Relaxed structures: W2MoReTe8

Hydrostatic pressure was applied to W2MoReTe8. The atoms and the lattice relaxed at each pressure.

W2MoReTe8 (Pm), at 2 GPa, relaxed in PBE+D3(BJ) (VASP):
{"group": "Pm", "cell": {"a": 6.264, "b": 3.434, "c": 13.219, "beta": 95.24}, "sites": [["Mo", "1b", 0.935, 0.5, 0.486], ["Re", "1b", 0.4315, 0.5, 0.9993], ["Te", "1a", 0.2071, 0, 0.6022], ["Te", "1a", 0.3448, 0, 0.1485], ["Te", "1a", 0.6486, 0, 0.8839], ["Te", "1a", 0.8072, 0, 0.3354], ["Te", "1b", 0.147, 0.5, 0.8364], ["Te", "1b", 0.3041, 0.5, 0.3827], ["Te", "1b", 0.7042, 0.5, 0.6496], ["Te", "1b", 0.8342, 0.5, 0.1013], ["W", "1a", 0.0597, 0, 0.9854], ["W", "1a", 0.5769, 0, 0.4986]]}

W2MoReTe8 (Pm), at 4 GPa, relaxed in PBE+D3(BJ) (VASP):
{"group": "Pm", "cell": {"a": 6.239, "b": 3.413, "c": 12.983, "beta": 95.73}, "sites": [["Mo", "1b", 0.9354, 0.5, 0.4862], ["Re", "1b", 0.4318, 0.5, 0.9999], ["Te", "1a", 0.2097, 0, 0.6039], ["Te", "1a", 0.3457, 0, 0.1516], ["Te", "1a", 0.6466, 0, 0.8823], ["Te", "1a", 0.805, 0, 0.3329], ["Te", "1b", 0.1461, 0.5, 0.8334], ["Te", "1b", 0.3012, 0.5, 0.381], ["Te", "1b", 0.7066, 0.5, 0.6522], ["Te", "1b", 0.8364, 0.5, 0.1027], ["W", "1a", 0.0591, 0, 0.9848], ["W", "1a", 0.5765, 0, 0.4984]]}

W2MoReTe8 (Pm), at 6 GPa, relaxed in PBE+D3(BJ) (VASP):
{"group": "Pm", "cell": {"a": 6.214, "b": 3.393, "c": 12.816, "beta": 96.13}, "sites": [["Mo", "1b", 0.9356, 0.5, 0.4864], ["Re", "1b", 0.4326, 0.5, 0.0003], ["Te", "1a", 0.2117, 0, 0.6053], ["Te", "1a", 0.3468, 0, 0.1538], ["Te", "1a", 0.6452, 0, 0.8809], ["Te", "1a", 0.8028, 0, 0.3311], ["Te", "1b", 0.1455, 0.5, 0.8312], ["Te", "1b", 0.2986, 0.5, 0.3797], ["Te", "1b", 0.7084, 0.5, 0.6541], ["Te", "1b", 0.8385, 0.5, 0.1039], ["W", "1a", 0.0588, 0, 0.9844], ["W", "1a", 0.5758, 0, 0.4983]]}
